Relaxed structures: Zr3Si3N8

In Zr3Si3N8, every Zr atom was replaced by Ge, Sn or Hf. Each began in the structure of Zr3Si3N8, and the atoms and the lattice relaxed within its symmetry.

Zr3Si3N8 (R-3m), relaxed in vdW-DF3-opt2 (Quantum ESPRESSO):
{"group": "R-3m", "cell": {"a": 5.913, "c": 15.291}, "sites": [["N", "6c", 0, 0, 0.2682], ["N", "18h", 0.0268, 0.5134, 0.2643], ["Si", "9e", 0, 0.5, 0], ["Zr", "3b", 0, 0, 0.5], ["Zr", "6c", 0, 0, 0.1241]]}

Zr3Si3N8 (R-3m), relaxed in r2SCAN+rVV10 (our DFT code):
{"group": "R-3m", "cell": {"a": 5.888, "c": 15.185}, "sites": [["N", "6c", 0, 0, 0.2676], ["N", "18h", 0.0278, 0.5139, 0.2647], ["Si", "9e", 0, 0.5, 0], ["Zr", "3b", 0, 0, 0.5], ["Zr", "6c", 0, 0, 0.1232]]}

Zr3Si3N8 (R-3m), relaxed in HISS+SOC (our DFT code):
{"group": "R-3m", "cell": {"a": 5.866, "c": 15.042}, "sites": [["N", "6c", 0, 0, 0.2667], ["N", "18h", 0.0287, 0.5143, 0.2648], ["Si", "9e", 0, 0.5, 0], ["Zr", "3b", 0, 0, 0.5], ["Zr", "6c", 0, 0, 0.1221]]}

Zr3Si3N8 (R-3m), relaxed in optB88-vdW (CP2K):
{"group": "R-3m", "cell": {"a": 5.933, "c": 15.285}, "sites": [["N", "6c", 0, 0, 0.2679], ["N", "18h", 0.0276, 0.5138, 0.2643], ["Si", "9e", 0, 0.5, 0], ["Zr", "3b", 0, 0, 0.5], ["Zr", "6c", 0, 0, 0.1233]]}

Si3Ge3N8 (R-3m), relaxed in HSE06 (our DFT code):
{"group": "R-3m", "cell": {"a": 5.608, "c": 13.817}, "sites": [["Ge", "3b", 0, 0, 0.5], ["Ge", "6c", 0, 0, 0.1237], ["N", "6c", 0, 0, 0.2603], ["N", "18h", 0.025, 0.5125, 0.2572], ["Si", "9e", 0, 0.5, 0]]}

Si3Ge3N8 (R-3m), relaxed in r2SCAN+rVV10 (our DFT code):
{"group": "R-3m", "cell": {"a": 5.616, "c": 13.835}, "sites": [["Ge", "3b", 0, 0, 0.5], ["Ge", "6c", 0, 0, 0.1237], ["N", "6c", 0, 0, 0.2604], ["N", "18h", 0.025, 0.5125, 0.2572], ["Si", "9e", 0, 0.5, 0]]}

Si3Ge3N8 (R-3m), relaxed in HISS+SOC (our DFT code):
{"group": "R-3m", "cell": {"a": 5.571, "c": 13.726}, "sites": [["Ge", "3b", 0, 0, 0.5], ["Ge", "6c", 0, 0, 0.1237], ["N", "6c", 0, 0, 0.2601], ["N", "18h", 0.0247, 0.5124, 0.257], ["Si", "9e", 0, 0.5, 0]]}

Sn3Si3N8 (R-3m), relaxed in PBEsol (our DFT code):
{"group": "R-3m", "cell": {"a": 5.896, "c": 14.834}, "sites": [["N", "6c", 0, 0, 0.2643], ["N", "18h", 0.0336, 0.5168, 0.2653], ["Si", "9e", 0, 0.5, 0], ["Sn", "3b", 0, 0, 0.5], ["Sn", "6c", 0, 0, 0.1219]]}

Sn3Si3N8 (R-3m), relaxed in r2SCAN (our DFT code):
{"group": "R-3m", "cell": {"a": 5.894, "c": 14.824}, "sites": [["N", "6c", 0, 0, 0.2641], ["N", "18h", 0.0337, 0.5169, 0.2651], ["Si", "9e", 0, 0.5, 0], ["Sn", "3b", 0, 0, 0.5], ["Sn", "6c", 0, 0, 0.1217]]}

Sn3Si3N8 (R-3m), relaxed in r2SCAN+rVV10 (our DFT code):
{"group": "R-3m", "cell": {"a": 5.883, "c": 14.801}, "sites": [["N", "6c", 0, 0, 0.2641], ["N", "18h", 0.0335, 0.5168, 0.2651], ["Si", "9e", 0, 0.5, 0], ["Sn", "3b", 0, 0, 0.5], ["Sn", "6c", 0, 0, 0.1219]]}

Sn3Si3N8 (R-3m), relaxed in HISS+SOC (our DFT code):
{"group": "R-3m", "cell": {"a": 5.834, "c": 14.652}, "sites": [["N", "6c", 0, 0, 0.2634], ["N", "18h", 0.0331, 0.5166, 0.2646], ["Si", "9e", 0, 0.5, 0], ["Sn", "3b", 0, 0, 0.5], ["Sn", "6c", 0, 0, 0.1216]]}

Hf3Si3N8 (R-3m), relaxed in HSE06 (our DFT code) (doubtful: two programs disagree under PBEsol):
{"group": "R-3m", "cell": {"a": 5.868, "c": 15.039}, "sites": [["Hf", "3b", 0, 0, 0.5], ["Hf", "6c", 0, 0, 0.1232], ["N", "6c", 0, 0, 0.2667], ["N", "18h", 0.0272, 0.5136, 0.264], ["Si", "9e", 0, 0.5, 0]]}

Hf3Si3N8 (R-3m), relaxed in r2SCAN (our DFT code) (doubtful: two programs disagree under PBEsol):
{"group": "R-3m", "cell": {"a": 5.872, "c": 15.074}, "sites": [["Hf", "3b", 0, 0, 0.5], ["Hf", "6c", 0, 0, 0.1236], ["N", "6c", 0, 0, 0.267], ["N", "18h", 0.0267, 0.5134, 0.2637], ["Si", "9e", 0, 0.5, 0]]}

Hf3Si3N8 (R-3m), relaxed in vdW-DF3-opt2 (Quantum ESPRESSO):
{"group": "R-3m", "cell": {"a": 5.887, "c": 15.13}, "sites": [["Hf", "3b", 0, 0, 0.5], ["Hf", "6c", 0, 0, 0.1243], ["N", "6c", 0, 0, 0.2673], ["N", "18h", 0.0259, 0.5129, 0.2632], ["Si", "9e", 0, 0.5, 0]]}

Hf3Si3N8 (R-3m), relaxed in r2SCAN+rVV10 (our DFT code):
{"group": "R-3m", "cell": {"a": 5.861, "c": 15.055}, "sites": [["Hf", "3b", 0, 0, 0.5], ["Hf", "6c", 0, 0, 0.1239], ["N", "6c", 0, 0, 0.2671], ["N", "18h", 0.0266, 0.5133, 0.2638], ["Si", "9e", 0, 0.5, 0]]}

Hf3Si3N8 (R-3m), relaxed in HISS+SOC (our DFT code):
{"group": "R-3m", "cell": {"a": 5.847, "c": 14.953}, "sites": [["Hf", "3b", 0, 0, 0.5], ["Hf", "6c", 0, 0, 0.1228], ["N", "6c", 0, 0, 0.2663], ["N", "18h", 0.0278, 0.5139, 0.2641], ["Si", "9e", 0, 0.5, 0]]}

Hf3Si3N8 (R-3m), relaxed in optB88-vdW (CP2K):
{"group": "R-3m", "cell": {"a": 5.903, "c": 15.067}, "sites": [["Hf", "3b", 0, 0, 0.5], ["Hf", "6c", 0, 0, 0.1235], ["N", "6c", 0, 0, 0.2669], ["N", "18h", 0.0267, 0.5133, 0.2628], ["Si", "9e", 0, 0.5, 0]]}

Si3Ge3N8 (R-3m), held on the lattice of Zr3Si3N8, relaxed in HSE06 (our DFT code):
{"group": "R-3m", "cell": {"a": 5.884, "c": 15.124}, "sites": [["Ge", "3b", 0, 0, 0.5], ["Ge", "6c", 0, 0, 0.1211], ["N", "6c", 0, 0, 0.2663], ["N", "18h", 0.0283, 0.5141, 0.2573], ["Si", "9e", 0, 0.5, 0]]}

Si3Ge3N8 (R-3m), held on the lattice of Zr3Si3N8, relaxed in PBEsol (our DFT code):
{"group": "R-3m", "cell": {"a": 5.877, "c": 15.195}, "sites": [["Ge", "3b", 0, 0, 0.5], ["Ge", "6c", 0, 0, 0.1208], ["N", "6c", 0, 0, 0.2672], ["N", "18h", 0.0282, 0.5141, 0.2576], ["Si", "9e", 0, 0.5, 0]]}

Si3Ge3N8 (R-3m), held on the lattice of Zr3Si3N8, relaxed in r2SCAN (our DFT code):
{"group": "R-3m", "cell": {"a": 5.899, "c": 15.201}, "sites": [["Ge", "3b", 0, 0, 0.5], ["Ge", "6c", 0, 0, 0.1204], ["N", "6c", 0, 0, 0.2678], ["N", "18h", 0.0281, 0.5141, 0.2574], ["Si", "9e", 0, 0.5, 0]]}

Si3Ge3N8 (R-3m), held on the lattice of Zr3Si3N8, relaxed in r2SCAN+rVV10 (our DFT code):
{"group": "R-3m", "cell": {"a": 5.889, "c": 15.184}, "sites": [["Ge", "3b", 0, 0, 0.5], ["Ge", "6c", 0, 0, 0.1207], ["N", "6c", 0, 0, 0.2674], ["N", "18h", 0.028, 0.514, 0.2574], ["Si", "9e", 0, 0.5, 0]]}

Si3Ge3N8 (R-3m), held on the lattice of Zr3Si3N8, relaxed in HISS+SOC (our DFT code):
{"group": "R-3m", "cell": {"a": 5.864, "c": 15.046}, "sites": [["Ge", "3b", 0, 0, 0.5], ["Ge", "6c", 0, 0, 0.1213], ["N", "6c", 0, 0, 0.2657], ["N", "18h", 0.028, 0.514, 0.257], ["Si", "9e", 0, 0.5, 0]]}
